Relaxed structures: CGe2Si5

Shear strain was applied to CGe2Si5 between [11-20] and [1-100]. The strain is the decrease of the right angle between them, in hundredths of a radian. Indices refer to the conventional cell of the ordered crystal (P3m1). Only the atoms relaxed in the strained cells.

CGe2Si5 (P3m1), relaxed in LDA (CP2K):
{"group": "P3m1", "cell": {"a": 3.662, "c": 12.237}, "sites": [["C", "1a", 0, 0, 0.2851], ["Ge", "1a", 0, 0, 0.4473], ["Ge", "1c", "2/3", "1/3", 0.2366], ["Si", "1a", 0, 0, 0.7818], ["Si", "1a", 0, 0, 0.9727], ["Si", "1c", "2/3", "1/3", 0.0416], ["Si", "1c", "2/3", "1/3", 0.5225], ["Si", "1c", "2/3", "1/3", 0.7123]]}

CGe2Si5 (P3m1), +0.75% shear strain between [11-20] and [1-100], relaxed in r2SCAN (our DFT code):
8
Lattice="1.8687 3.2227 0 1.8445 -3.2088 0 0 0 -12.3655" pbc="T T T"
Si 0.003 0 -12.026
Si 0.002 0 -9.663
Si 1.857 1.079 -8.814
Si 1.855 1.079 -6.466
Ge 0.002 0 -5.542
C 0 0 -3.526
Ge 1.865 1.079 -2.923
Si 1.858 1.079 -0.501

CGe2Si5 (P3m1), +0.75% shear strain between [11-20] and [1-100], relaxed in PBEsol (our DFT code):
8
Lattice="1.8629 3.2128 0 1.8389 -3.1989 0 0 0 -12.3528" pbc="T T T"
Si 0.003 0 -12.016
Si 0.002 0 -9.66
Si 1.851 1.076 -8.803
Si 1.849 1.076 -6.462
Ge 0.002 0 -5.519
C 0.002 0 -3.511
Ge 1.858 1.076 -2.932
Si 1.852 1.076 -0.51

CGe2Si5 (P3m1), +0.75% shear strain between [11-20] and [1-100], relaxed in HSE06 (our DFT code):
8
Lattice="1.8652 3.2168 0 1.8412 -3.2029 0 0 0 -12.3552" pbc="T T T"
Si 0.002 0 -12.015
Si 0.002 0 -9.655
Si 1.853 1.077 -8.808
Si 1.852 1.077 -6.461
Ge 0.003 0 -5.536
C 0.002 0 -3.521
Ge 1.861 1.077 -2.924
Si 1.854 1.077 -0.501

CGe2Si5 (P3m1), +1.5% shear strain between [11-20] and [1-100], relaxed in r2SCAN (our DFT code):
8
Lattice="1.8807 3.2296 0 1.8325 -3.2018 0 0 0 -12.3655" pbc="T T T"
Si 0.006 0 -12.026
Si 0.004 0 -9.663
Si 1.857 1.086 -8.814
Si 1.854 1.086 -6.466
Ge 0.004 0 -5.542
C 0.001 0 -3.526
Ge 1.873 1.086 -2.923
Si 1.859 1.086 -0.501

CGe2Si5 (P3m1), +1.5% shear strain between [11-20] and [1-100], relaxed in PBEsol (our DFT code):
8
Lattice="1.875 3.2197 0 1.8269 -3.192 0 0 0 -12.3528" pbc="T T T"
Si 0.006 0 -12.016
Si 0.004 0 -9.66
Si 1.851 1.083 -8.803
Si 1.848 1.083 -6.462
Ge 0.005 0 -5.518
C 0.003 -0.001 -3.511
Ge 1.865 1.083 -2.932
Si 1.853 1.082 -0.51

CGe2Si5 (P3m1), +1.5% shear strain between [11-20] and [1-100], relaxed in HSE06 (our DFT code):
8
Lattice="1.8773 3.2237 0 1.8291 -3.1959 0 0 0 -12.3552" pbc="T T T"
Si 0.005 0 -12.015
Si 0.003 0 -9.655
Si 1.853 1.084 -8.808
Si 1.851 1.084 -6.461
Ge 0.005 0 -5.536
C 0.003 0 -3.521
Ge 1.87 1.084 -2.924
Si 1.855 1.084 -0.501

CGe2Si5 (P3m1), +2.25% shear strain between [11-20] and [1-100], relaxed in r2SCAN (our DFT code):
8
Lattice="1.8928 3.2366 0 1.8204 -3.1948 0 0 0 -12.3655" pbc="T T T"
Si 0.009 0 -12.026
Si 0.006 0 -9.663
Si 1.857 1.092 -8.814
Si 1.853 1.092 -6.466
Ge 0.005 0 -5.542
C 0.002 -0.001 -3.526
Ge 1.882 1.094 -2.924
Si 1.861 1.093 -0.501

CGe2Si5 (P3m1), +2.25% shear strain between [11-20] and [1-100], relaxed in PBEsol (our DFT code):
8
Lattice="1.887 3.2267 0 1.8148 -3.185 0 0 0 -12.3528" pbc="T T T"
Si 0.009 0 -12.016
Si 0.007 0 -9.66
Si 1.852 1.09 -8.803
Si 1.847 1.09 -6.462
Ge 0.007 -0.001 -5.518
C 0.005 -0.001 -3.511
Ge 1.872 1.091 -2.931
Si 1.854 1.089 -0.51

CGe2Si5 (P3m1), +2.25% shear strain between [11-20] and [1-100], relaxed in HSE06 (our DFT code):
8
Lattice="1.8893 3.2307 0 1.8171 -3.189 0 0 0 -12.3552" pbc="T T T"
Si 0.007 0 -12.015
Si 0.006 0 -9.655
Si 1.854 1.091 -8.808
Si 1.85 1.091 -6.461
Ge 0.007 0 -5.536
C 0.003 -0.001 -3.521
Ge 1.878 1.092 -2.924
Si 1.856 1.091 -0.501

CGe2Si5 (P3m1), +2.25% shear strain between [11-20] and [1-100], relaxed in LDA (CP2K):
8
Lattice="1.8664 3.1915 0 1.795 -3.1503 0 0 0 -12.2378" pbc="T T T"
Si 0.009 0 -11.904
Si 0.007 0 -9.568
Si 1.832 1.077 -8.717
Si 1.827 1.077 -6.394
Ge 0.006 0 -5.474
C 0.001 -0.001 -3.489
Ge 1.852 1.079 -2.896
Si 1.835 1.078 -0.509
